Relaxed structures: Ca2ZnN2

A uniaxial stress strained Ca2ZnN2 along [110]. Positive strain is tensile. The atoms and the rest of the lattice relaxed, so that the only stress is the imposed one.

Ca2ZnN2 (I4/mmm), relaxed in PBE (our DFT code):
{"group": "I4/mmm", "cell": {"a": 3.595, "c": 12.585}, "sites": [["Ca", "4e", 0, 0, 0.3366], ["N", "4e", 0, 0, 0.1461], ["Zn", "2a", 0, 0, 0]]}

Ca2ZnN2 (I4/mmm), relaxed in optB88-vdW (VASP):
{"group": "I4/mmm", "cell": {"a": 3.565, "c": 12.564}, "sites": [["Ca", "4e", 0, 0, 0.3366], ["N", "4e", 0, 0, 0.1468], ["Zn", "2a", 0, 0, 0]]}

Ca2ZnN2 (I4/mmm), relaxed in r2SCAN (our DFT code):
{"group": "I4/mmm", "cell": {"a": 3.571, "c": 12.504}, "sites": [["Ca", "4e", 0, 0, 0.3369], ["N", "4e", 0, 0, 0.1456], ["Zn", "2a", 0, 0, 0]]}

Ca2ZnN2 (I4/mmm), -2.4% uniaxial strain along [110], relaxed in PBE (our DFT code):
{"group": "Fmmm", "cell": {"a": 4.962, "b": 5.113, "c": 12.634}, "sites": [["Ca", "8i", 0, 0, 0.3367], ["N", "8i", 0, 0, 0.1456], ["Zn", "4a", 0, 0, 0]]}

Ca2ZnN2 (I4/mmm), -2.4% uniaxial strain along [110], relaxed in optB88-vdW (VASP):
{"group": "Fmmm", "cell": {"a": 4.92, "b": 5.067, "c": 12.612}, "sites": [["Ca", "8i", 0, 0, 0.3366], ["N", "8i", 0, 0, 0.1464], ["Zn", "4a", 0, 0, 0]]}

Ca2ZnN2 (I4/mmm), -1.2% uniaxial strain along [110], relaxed in PBE (our DFT code):
{"group": "Fmmm", "cell": {"a": 5.023, "b": 5.099, "c": 12.608}, "sites": [["Ca", "8i", 0, 0, 0.3367], ["N", "8i", 0, 0, 0.1459], ["Zn", "4a", 0, 0, 0]]}

Ca2ZnN2 (I4/mmm), -1.2% uniaxial strain along [110], relaxed in optB88-vdW (VASP):
{"group": "Fmmm", "cell": {"a": 4.981, "b": 5.054, "c": 12.586}, "sites": [["Ca", "8i", 0, 0, 0.3366], ["N", "8i", 0, 0, 0.1466], ["Zn", "4a", 0, 0, 0]]}

Ca2ZnN2 (I4/mmm), +1.2% uniaxial strain along [110], relaxed in PBE (our DFT code):
{"group": "Fmmm", "cell": {"a": 5.071, "b": 5.145, "c": 12.564}, "sites": [["Ca", "8i", 0, 0, 0.3365], ["N", "8i", 0, 0, 0.1463], ["Zn", "4a", 0, 0, 0]]}

Ca2ZnN2 (I4/mmm), +1.2% uniaxial strain along [110], relaxed in optB88-vdW (VASP):
{"group": "Fmmm", "cell": {"a": 5.029, "b": 5.102, "c": 12.543}, "sites": [["Ca", "8i", 0, 0, 0.3365], ["N", "8i", 0, 0, 0.147], ["Zn", "4a", 0, 0, 0]]}

Ca2ZnN2 (I4/mmm), +2.4% uniaxial strain along [110], relaxed in PBE (our DFT code):
{"group": "Fmmm", "cell": {"a": 5.058, "b": 5.206, "c": 12.545}, "sites": [["Ca", "8i", 0, 0, 0.3364], ["N", "8i", 0, 0, 0.1465], ["Zn", "4a", 0, 0, 0]]}

Ca2ZnN2 (I4/mmm), +2.4% uniaxial strain along [110], relaxed in optB88-vdW (VASP):
{"group": "Fmmm", "cell": {"a": 5.017, "b": 5.162, "c": 12.525}, "sites": [["Ca", "8i", 0, 0, 0.3365], ["N", "8i", 0, 0, 0.1472], ["Zn", "4a", 0, 0, 0]]}

Ca2ZnN2 (I4/mmm), +2.4% uniaxial strain along [110], relaxed in r2SCAN (our DFT code):
{"group": "Fmmm", "cell": {"a": 5.026, "b": 5.172, "c": 12.464}, "sites": [["Ca", "8i", 0, 0, 0.3368], ["N", "8i", 0, 0, 0.1459], ["Zn", "4a", 0, 0, 0]]}

Ca2ZnN2 (I4/mmm), +2.4% uniaxial strain along [110], other dimensions held, relaxed in PBE (our DFT code):
{"group": "Fmmm", "cell": {"a": 5.084, "b": 5.206, "c": 12.585}, "sites": [["Ca", "8i", 0, 0, 0.3362], ["N", "8i", 0, 0, 0.1463], ["Zn", "4a", 0, 0, 0]]}

Ca2ZnN2 (I4/mmm), +2.4% uniaxial strain along [110], other dimensions held, relaxed in optB88-vdW (VASP):
{"group": "Fmmm", "cell": {"a": 5.041, "b": 5.162, "c": 12.563}, "sites": [["Ca", "8i", 0, 0, 0.3363], ["N", "8i", 0, 0, 0.147], ["Zn", "4a", 0, 0, 0]]}
